Relaxed structures: Co3CuAl4

In Co3CuAl4, one Cu atom in 4 was replaced by Ni or Pt. All runs used one cell of 32 atoms, in which the atoms and the lattice relaxed.

Co3CuAl4 (P2/m), relaxed in HSE06:
{"group": "P2/m", "cell": {"a": 4.046, "b": 2.793, "c": 8.442, "beta": 97.76}, "sites": [["Al", "1b", 0, 0.5, 0], ["Al", "1g", 0.5, 0, 0.5], ["Al", "2m", 0.0771, 0, 0.7318], ["Co", "1f", 0, 0.5, 0.5], ["Co", "2n", 0.415, 0.5, 0.2602], ["Cu", "1d", 0.5, 0, 0]]}

Ni substituting for Cu in Co3CuAl4 (P2/m), 1 in 4, relaxed in r2SCAN:
{"group": "C2/m", "cell": {"a": 8.105, "b": 11.195, "c": 8.419, "beta": 98.09}, "sites": [["Al", "2c", 0, 0, 0.5], ["Al", "2d", 0, 0.5, 0.5], ["Al", "4h", 0, 0.2499, 0.5], ["Al", "4i", 0.2074, 0.5, 0.2644], ["Al", "4i", 0.2093, 0, 0.2668], ["Al", "8j", 0.2096, 0.2495, 0.2667], ["Al", "8j", 0.2447, 0.3766, 0], ["Co", "8j", 0.0432, 0.3758, 0.7447], ["Co", "8j", 0.0438, 0.1245, 0.7446], ["Co", "8j", 0.2498, 0.3751, 0.4996], ["Cu", "2a", 0, 0, 0], ["Cu", "4g", 0, 0.247, 0], ["Ni", "2b", 0, 0.5, 0]]}

Ni substituting for Cu in Co3CuAl4 (P2/m), 1 in 4, relaxed in PBEsol:
{"group": "C2/m", "cell": {"a": 8.12, "b": 11.166, "c": 8.435, "beta": 98.81}, "sites": [["Al", "2c", 0, 0, 0.5], ["Al", "2d", 0, 0.5, 0.5], ["Al", "4h", 0, 0.2499, 0.5], ["Al", "4i", 0.2036, 0.5, 0.2645], ["Al", "4i", 0.2055, 0, 0.2671], ["Al", "8j", 0.206, 0.2494, 0.2669], ["Al", "8j", 0.2449, 0.3766, 0.0001], ["Co", "8j", 0.0469, 0.3757, 0.7457], ["Co", "8j", 0.0477, 0.1247, 0.746], ["Co", "8j", 0.2498, 0.3751, 0.4995], ["Cu", "2a", 0, 0, 0], ["Cu", "4g", 0, 0.2471, 0], ["Ni", "2b", 0, 0.5, 0]]}

Ni substituting for Cu in Co3CuAl4 (P2/m), 1 in 4, relaxed in r2SCAN+rVV10:
{"group": "C2/m", "cell": {"a": 8.086, "b": 11.173, "c": 8.398, "beta": 98.0}, "sites": [["Al", "2c", 0, 0, 0.5], ["Al", "2d", 0, 0.5, 0.5], ["Al", "4h", 0, 0.2499, 0.5], ["Al", "4i", 0.2077, 0.5, 0.2644], ["Al", "4i", 0.2096, 0, 0.2667], ["Al", "8j", 0.2099, 0.2495, 0.2665], ["Al", "8j", 0.2448, 0.3766, 0], ["Co", "8j", 0.0428, 0.3758, 0.7448], ["Co", "8j", 0.0434, 0.1245, 0.7448], ["Co", "8j", 0.2498, 0.3751, 0.4996], ["Cu", "2a", 0, 0, 0], ["Cu", "4g", 0, 0.247, 0], ["Ni", "2b", 0, 0.5, 0]]}

Ni substituting for Cu in Co3CuAl4 (P2/m), 1 in 4, relaxed in HSE06:
{"group": "C2/m", "cell": {"a": 8.056, "b": 11.172, "c": 8.444, "beta": 97.96}, "sites": [["Al", "2c", 0, 0, 0.5], ["Al", "2d", 0, 0.5, 0.5], ["Al", "4h", 0, 0.2499, 0.5], ["Al", "4i", 0.208, 0.5, 0.2652], ["Al", "4i", 0.2106, 0, 0.2683], ["Al", "8j", 0.211, 0.2495, 0.2681], ["Al", "8j", 0.2423, 0.3769, 0.9994], ["Co", "8j", 0.0429, 0.3761, 0.74], ["Co", "8j", 0.0436, 0.1239, 0.7398], ["Co", "8j", 0.2498, 0.375, 0.4995], ["Cu", "2a", 0, 0, 0], ["Cu", "4g", 0, 0.245, 0], ["Ni", "2b", 0, 0.5, 0]]}

Pt substituting for Cu in Co3CuAl4 (P2/m), 1 in 4, relaxed in r2SCAN:
{"group": "C2/m", "cell": {"a": 8.189, "b": 11.182, "c": 8.493, "beta": 98.9}, "sites": [["Al", "2c", 0, 0, 0.5], ["Al", "2d", 0, 0.5, 0.5], ["Al", "4h", 0, 0.2493, 0.5], ["Al", "4i", 0.2039, 0, 0.2677], ["Al", "4i", 0.2063, 0.5, 0.2673], ["Al", "8j", 0.2052, 0.2506, 0.2675], ["Al", "8j", 0.2465, 0.1262, 0.0015], ["Co", "8j", 0.0474, 0.1248, 0.7438], ["Co", "8j", 0.0499, 0.3757, 0.7391], ["Co", "8j", 0.2499, 0.3749, 0.4998], ["Cu", "2a", 0, 0, 0], ["Cu", "4g", 0, 0.2508, 0], ["Pt", "2b", 0, 0.5, 0]]}

Pt substituting for Cu in Co3CuAl4 (P2/m), 1 in 4, relaxed in PBEsol:
{"group": "C2/m", "cell": {"a": 8.192, "b": 11.167, "c": 8.498, "beta": 99.33}, "sites": [["Al", "2c", 0, 0, 0.5], ["Al", "2d", 0, 0.5, 0.5], ["Al", "4h", 0, 0.2494, 0.5], ["Al", "4i", 0.2014, 0, 0.2677], ["Al", "4i", 0.2042, 0.5, 0.2679], ["Al", "8j", 0.2027, 0.2507, 0.2676], ["Al", "8j", 0.2463, 0.1263, 0.0013], ["Co", "8j", 0.0498, 0.125, 0.745], ["Co", "8j", 0.0522, 0.3755, 0.7407], ["Co", "8j", 0.2499, 0.3749, 0.5001], ["Cu", "2a", 0, 0, 0], ["Cu", "4g", 0, 0.2513, 0], ["Pt", "2b", 0, 0.5, 0]]}

Pt substituting for Cu in Co3CuAl4 (P2/m), 1 in 4, relaxed in r2SCAN+rVV10:
{"group": "C2/m", "cell": {"a": 8.167, "b": 11.163, "c": 8.47, "beta": 98.78}, "sites": [["Al", "2c", 0, 0, 0.5], ["Al", "2d", 0, 0.5, 0.5], ["Al", "4h", 0, 0.2493, 0.5], ["Al", "4i", 0.2044, 0, 0.2676], ["Al", "4i", 0.2068, 0.5, 0.2671], ["Al", "8j", 0.2057, 0.2507, 0.2673], ["Al", "8j", 0.2463, 0.1262, 0.0015], ["Co", "8j", 0.0467, 0.1248, 0.7441], ["Co", "8j", 0.0493, 0.3756, 0.7393], ["Co", "8j", 0.2499, 0.3749, 0.4998], ["Cu", "2a", 0, 0, 0], ["Cu", "4g", 0, 0.251, 0], ["Pt", "2b", 0, 0.5, 0]]}

Pt substituting for Cu in Co3CuAl4 (P2/m), 1 in 4, relaxed in HSE06:
{"group": "C2/m", "cell": {"a": 8.15, "b": 11.146, "c": 8.52, "beta": 98.87}, "sites": [["Al", "2c", 0, 0, 0.5], ["Al", "2d", 0, 0.5, 0.5], ["Al", "4h", 0, 0.2496, 0.5], ["Al", "4i", 0.2048, 0, 0.2693], ["Al", "4i", 0.2062, 0.5, 0.2677], ["Al", "8j", 0.2064, 0.2504, 0.2693], ["Al", "8j", 0.2474, 0.1256, 0.0014], ["Co", "8j", 0.0479, 0.124, 0.7394], ["Co", "8j", 0.0506, 0.3769, 0.7355], ["Co", "8j", 0.25, 0.1252, 0.5006], ["Cu", "2a", 0, 0, 0], ["Cu", "4g", 0, 0.2504, 0], ["Pt", "2b", 0, 0.5, 0]]}
